Relaxed structures: WMo2

In WMo2, every Mo atom was replaced by Nb, Ta or Re. Each began in the structure of WMo2, and the atoms and the lattice relaxed within its symmetry.

WNb2 (Fmmm), relaxed in PBEsol (VASP):
{"group": "Fmmm", "cell": {"a": 3.204, "b": 4.571, "c": 13.732}, "sites": [["Nb", "8i", 0, 0, 0.3366], ["W", "4a", 0, 0, 0]]}

WTa2 (Fmmm), relaxed in PBEsol (VASP):
{"group": "Fmmm", "cell": {"a": 3.22, "b": 4.619, "c": 13.649}, "sites": [["Ta", "8i", 0, 0, 0.3363], ["W", "4a", 0, 0, 0]]}

WRe2 (Fmmm), unstable to distortion according to a learned potential, relaxed in r2SCAN (VASP):
{"group": "Fmmm", "cell": {"a": 3.124, "b": 4.418, "c": 13.221}, "sites": [["Re", "8i", 0, 0, 0.3332], ["W", "4a", 0, 0, 0]]}

WNb2 (Fmmm), held on the lattice of WMo2, relaxed in PBEsol (VASP):
{"group": "Fmmm", "cell": {"a": 3.139, "b": 4.439, "c": 13.335}, "sites": [["Nb", "8i", 0, 0, 0.3356], ["W", "4a", 0, 0, 0]]}
